Relaxed structures: Sc2CrNi9

A uniaxial stress strained Sc2CrNi9 along [001]. Positive strain is tensile. The atoms and the rest of the lattice relaxed, so that the only stress is the imposed one.

Sc2CrNi9 (P4/mmm), spin-polarized, relaxed in PBEsol (VASP):
{"group": "P4/mmm", "cell": {"a": 3.59, "c": 10.822}, "sites": [["Cr", "1a", 0, 0, 0], ["Ni", "1c", 0.5, 0.5, 0], ["Ni", "2e", 0, 0.5, 0.5], ["Ni", "2h", 0.5, 0.5, 0.3255], ["Ni", "4i", 0, 0.5, 0.1512], ["Sc", "2g", 0, 0, 0.3311]]}

Sc2CrNi9 (P4/mmm), spin-polarized, relaxed in BEEF-vdW (VASP):
{"group": "P4/mmm", "cell": {"a": 3.664, "c": 11.034}, "sites": [["Cr", "1a", 0, 0, 0], ["Ni", "1c", 0.5, 0.5, 0], ["Ni", "2e", 0, 0.5, 0.5], ["Ni", "2h", 0.5, 0.5, 0.3258], ["Ni", "4i", 0, 0.5, 0.1523], ["Sc", "2g", 0, 0, 0.3306]]}

Sc2CrNi9 (P4/mmm), +0.5% uniaxial strain along [001], spin-polarized, relaxed in PBEsol (VASP):
{"group": "P4/mmm", "cell": {"a": 3.584, "c": 10.875}, "sites": [["Cr", "1a", 0, 0, 0], ["Ni", "1c", 0.5, 0.5, 0], ["Ni", "2e", 0, 0.5, 0.5], ["Ni", "2h", 0.5, 0.5, 0.3254], ["Ni", "4i", 0, 0.5, 0.1512], ["Sc", "2g", 0, 0, 0.3311]]}

Sc2CrNi9 (P4/mmm), +0.5% uniaxial strain along [001], spin-polarized, relaxed in BEEF-vdW (VASP):
{"group": "P4/mmm", "cell": {"a": 3.658, "c": 11.089}, "sites": [["Cr", "1a", 0, 0, 0], ["Ni", "1c", 0.5, 0.5, 0], ["Ni", "2e", 0, 0.5, 0.5], ["Ni", "2h", 0.5, 0.5, 0.3258], ["Ni", "4i", 0, 0.5, 0.1523], ["Sc", "2g", 0, 0, 0.3307]]}

Sc2CrNi9 (P4/mmm), +1% uniaxial strain along [001], spin-polarized, relaxed in PBEsol (VASP):
{"group": "P4/mmm", "cell": {"a": 3.578, "c": 10.93}, "sites": [["Cr", "1a", 0, 0, 0], ["Ni", "1c", 0.5, 0.5, 0], ["Ni", "2e", 0, 0.5, 0.5], ["Ni", "2h", 0.5, 0.5, 0.3253], ["Ni", "4i", 0, 0.5, 0.1512], ["Sc", "2g", 0, 0, 0.3311]]}

Sc2CrNi9 (P4/mmm), +1% uniaxial strain along [001], spin-polarized, relaxed in BEEF-vdW (VASP):
{"group": "P4/mmm", "cell": {"a": 3.652, "c": 11.144}, "sites": [["Cr", "1a", 0, 0, 0], ["Ni", "1c", 0.5, 0.5, 0], ["Ni", "2e", 0, 0.5, 0.5], ["Ni", "2h", 0.5, 0.5, 0.3257], ["Ni", "4i", 0, 0.5, 0.1523], ["Sc", "2g", 0, 0, 0.3307]]}

Sc2CrNi9 (P4/mmm), +1.5% uniaxial strain along [001], spin-polarized, relaxed in PBEsol (VASP):
{"group": "P4/mmm", "cell": {"a": 3.572, "c": 10.984}, "sites": [["Cr", "1a", 0, 0, 0], ["Ni", "1c", 0.5, 0.5, 0], ["Ni", "2e", 0, 0.5, 0.5], ["Ni", "2h", 0.5, 0.5, 0.3252], ["Ni", "4i", 0, 0.5, 0.1511], ["Sc", "2g", 0, 0, 0.331]]}

Sc2CrNi9 (P4/mmm), +1.5% uniaxial strain along [001], spin-polarized, relaxed in BEEF-vdW (VASP):
{"group": "P4/mmm", "cell": {"a": 3.646, "c": 11.199}, "sites": [["Cr", "1a", 0, 0, 0], ["Ni", "1c", 0.5, 0.5, 0], ["Ni", "2e", 0, 0.5, 0.5], ["Ni", "2h", 0.5, 0.5, 0.3257], ["Ni", "4i", 0, 0.5, 0.1523], ["Sc", "2g", 0, 0, 0.3307]]}

Sc2CrNi9 (P4/mmm), +1.5% uniaxial strain along [001], other dimensions held, spin-polarized, relaxed in PBEsol (VASP):
{"group": "P4/mmm", "cell": {"a": 3.59, "c": 10.984}, "sites": [["Cr", "1a", 0, 0, 0], ["Ni", "1c", 0.5, 0.5, 0], ["Ni", "2e", 0, 0.5, 0.5], ["Ni", "2h", 0.5, 0.5, 0.3252], ["Ni", "4i", 0, 0.5, 0.1509], ["Sc", "2g", 0, 0, 0.331]]}

Sc2CrNi9 (P4/mmm), +1.5% uniaxial strain along [001], other dimensions held, spin-polarized, relaxed in BEEF-vdW (VASP):
{"group": "P4/mmm", "cell": {"a": 3.664, "c": 11.199}, "sites": [["Cr", "1a", 0, 0, 0], ["Ni", "1c", 0.5, 0.5, 0], ["Ni", "2e", 0, 0.5, 0.5], ["Ni", "2h", 0.5, 0.5, 0.3257], ["Ni", "4i", 0, 0.5, 0.1522], ["Sc", "2g", 0, 0, 0.3306]]}
